Relaxed structures: CoAl3

Films of CoAl3 were cut with (10-10) or (11-20) faces. Each has the bulk's composition, and bare surfaces. The in-plane lattice was held at the bulk's, and all atoms relaxed.

The (10-10) surface of CoAl3 (P-3m1), 14.6 Å film, spin-polarized, relaxed in r2SCAN:
24
Lattice="2.7901 0 0 0 8.2841 0 0 0 26.7806" pbc="T T F"
Al 0 4.89 6.939
Al 1.395 7.352 7.185
Al 0 1.526 7.625
Co 1.395 3.399 8.192
Al 1.395 5.535 9.303
Al 0 7.875 9.646
Al 1.395 1.91 10.131
Co 0 3.859 10.359
Al 0 6.034 11.67
Al 1.395 8.281 12.156
Co 1.395 4.27 12.381
Al 0 2.313 12.554
Al 1.395 5.971 14.227
Co 0 4.014 14.399
Al 0 0.003 14.624
Al 1.395 2.25 15.111
Co 1.395 4.425 16.422
Al 0 6.374 16.65
Al 1.395 0.409 17.135
Al 0 2.749 17.477
Co 0 4.886 18.589
Al 1.395 6.758 19.155
Al 0 0.933 19.595
Al 1.395 3.394 19.842

The (10-10) surface of CoAl3 (P-3m1), 14.6 Å film, spin-polarized, relaxed in PBEsol:
24
Lattice="2.8081 0 0 0 8.1927 0 0 0 26.7806" pbc="T T F"
Al 0 4.835 6.872
Al 1.404 7.289 7.093
Al 0 1.555 7.504
Co 1.404 3.381 8.106
Al 1.404 5.456 9.271
Al 0 7.808 9.567
Al 1.404 1.952 10.039
Co 0 3.852 10.366
Al 0 6.008 11.654
Al 1.404 0.047 12.134
Co 1.404 4.297 12.391
Al 0 2.361 12.475
Al 1.404 5.832 14.306
Co 0 3.896 14.389
Al 0 8.146 14.646
Al 1.404 2.185 15.127
Co 1.404 4.341 16.414
Al 0 6.24 16.742
Al 1.404 0.384 17.213
Al 0 2.737 17.509
Co 0 4.812 18.675
Al 1.404 6.637 19.277
Al 0 0.904 19.687
Al 1.404 3.357 19.909

The (11-20) surface of CoAl3 (P-3m1), 8.4 Å film, spin-polarized, relaxed in r2SCAN:
24
Lattice="8.2841 0 0 0 4.8327 0 0 0 20.0202" pbc="T T F"
Al 2.335 0.932 6.522
Al 5.949 3.901 6.522
Al 0 2.416 6.564
Co 4.142 2.416 7.013
Al 0 0 7.797
Co 4.142 0 7.902
Al 6.065 1.482 7.912
Al 2.219 3.351 7.912
Al 2.301 0.868 9.293
Al 5.984 3.965 9.293
Al 0 2.416 9.358
Co 4.142 2.416 9.387
Co 4.142 0 10.633
Al 0 0 10.662
Al 5.984 1.549 10.727
Al 2.301 3.284 10.727
Al 2.219 0.935 12.108
Co 4.142 2.416 12.119
Al 6.065 3.898 12.108
Al 0 2.416 12.223
Co 4.142 0 13.007
Al 0 0 13.456
Al 5.949 1.485 13.498
Al 2.335 3.348 13.498

The (11-20) surface of CoAl3 (P-3m1), 8.4 Å film, spin-polarized, relaxed in PBEsol:
24
Lattice="8.1927 0 0 0 4.8638 0 0 0 20.0202" pbc="T T F"
Al 2.373 0.934 6.465
Al 0 2.432 6.522
Al 5.819 3.93 6.465
Co 4.096 2.432 7.044
Al 0 0 7.741
Co 4.096 0 7.902
Al 5.987 1.489 7.904
Al 2.206 3.374 7.904
Al 2.285 0.879 9.273
Al 0 2.432 9.347
Al 5.908 3.985 9.273
Co 4.096 2.432 9.408
Co 4.096 0 10.612
Al 0 0 10.674
Al 5.908 1.553 10.748
Al 2.285 3.311 10.748
Al 2.206 0.943 12.116
Co 4.096 2.432 12.118
Al 5.987 3.921 12.116
Al 0 2.432 12.279
Co 4.096 0 12.977
Al 0 0 13.498
Al 5.819 1.498 13.555
Al 2.373 3.366 13.555
